Relaxed structures: Hf3CN2

In Hf3CN2, one C atom in 4 was replaced by B or P. All runs used one cell of 24 atoms, in which the atoms and the lattice relaxed.

B substituting for C in Hf3CN2 (P-3m1), 1 in 4, relaxed in PBEsol (VASP):
{"group": "P-3m1", "cell": {"a": 6.441, "c": 7.854}, "sites": [["B", "1a", 0, 0, 0], ["C", "3e", 0, 0.5, 0], ["Hf", "1b", 0, 0, 0.5], ["Hf", "2d", "1/3", "2/3", 0.8365], ["Hf", "3f", 0, 0.5, 0.5], ["Hf", "6i", 0.1679, 0.3358, 0.1659], ["N", "2d", "1/3", "2/3", 0.341], ["N", "6i", 0.1673, 0.3345, 0.6599]]}

P substituting for C in Hf3CN2 (P-3m1), 1 in 4, relaxed in PBEsol (VASP):
{"group": "P-3m1", "cell": {"a": 6.498, "c": 7.91}, "sites": [["C", "3e", 0, 0.5, 0], ["Hf", "1b", 0, 0, 0.5], ["Hf", "2d", "1/3", "2/3", 0.836], ["Hf", "3f", 0, 0.5, 0.5], ["Hf", "6i", 0.176, 0.352, 0.1751], ["N", "2d", "1/3", "2/3", 0.3454], ["N", "6i", 0.1666, 0.3333, 0.6597], ["P", "1a", 0, 0, 0]]}
